Relaxed structures: NbW3S8

One point defect at a time was put into NbW3S8: W vacancy (site 1 of 3); W vacancy (site 3 of 3); Nb-on-W antisite (site 3 of 3). The perfect cell has 24 atoms. Its lattice was held, and the atoms relaxed.

A neutral W vacancy (site 1 of 3) in NbW3S8 (Pmm2), 24-atom cell, relaxed in PBE+D3(BJ) (VASP):
{"group": "Amm2", "cell": {"a": 11.978, "b": 6.382, "c": 11.065}, "sites": [["Nb", "4d", 0, 0.2496, 0.8342], ["S", "4c", 0.1328, 0, 0.4179], ["S", "4c", 0.1331, 0, 0.9181], ["S", "4c", 0.37, 0, 0.5873], ["S", "4c", 0.3734, 0, 0.0843], ["S", "8f", 0.1303, 0.2498, 0.1633], ["S", "8f", 0.3703, 0.246, 0.833], ["W", "2a", 0, 0, 0.0806], ["W", "2a", 0, 0, 0.5809], ["W", "2b", 0.5, 0, 0.9108], ["W", "4e", 0.5, 0.2396, 0.6711]]}

A neutral W vacancy (site 3 of 3) in NbW3S8 (Pmm2), 24-atom cell, relaxed in PBE+D3(BJ) (VASP):
{"group": "Amm2", "cell": {"a": 11.978, "b": 6.382, "c": 11.065}, "sites": [["Nb", "2a", 0, 0, 0.0868], ["Nb", "2a", 0, 0, 0.5864], ["S", "4c", 0.1302, 0, 0.9159], ["S", "4c", 0.1303, 0, 0.4159], ["S", "4c", 0.3704, 0, 0.5847], ["S", "4c", 0.3732, 0, 0.0817], ["S", "8f", 0.1329, 0.2497, 0.1703], ["S", "8f", 0.3702, 0.2455, 0.8302], ["W", "2b", 0.5, 0, 0.9086], ["W", "4d", 0, 0.2499, 0.3331], ["W", "4e", 0.5, 0.2402, 0.6684]]}

A neutral Nb-on-W antisite (site 3 of 3) in NbW3S8 (Pmm2), 24-atom cell, relaxed in PBE+D3(BJ) (VASP):
{"group": "Amm2", "cell": {"a": 11.978, "b": 6.382, "c": 11.065}, "sites": [["Nb", "2a", 0, 0, 0.0852], ["Nb", "2a", 0, 0, 0.5851], ["Nb", "2b", 0.5, 0, 0.4169], ["S", "4c", 0.1302, 0, 0.9143], ["S", "4c", 0.1303, 0, 0.4143], ["S", "4c", 0.3689, 0, 0.5859], ["S", "4c", 0.3709, 0, 0.0834], ["S", "8f", 0.133, 0.2499, 0.6688], ["S", "8f", 0.3689, 0.2464, 0.8322], ["W", "2b", 0.5, 0, 0.9159], ["W", "4d", 0, 0.2499, 0.3315], ["W", "4e", 0.5, 0.2486, 0.6672]]}
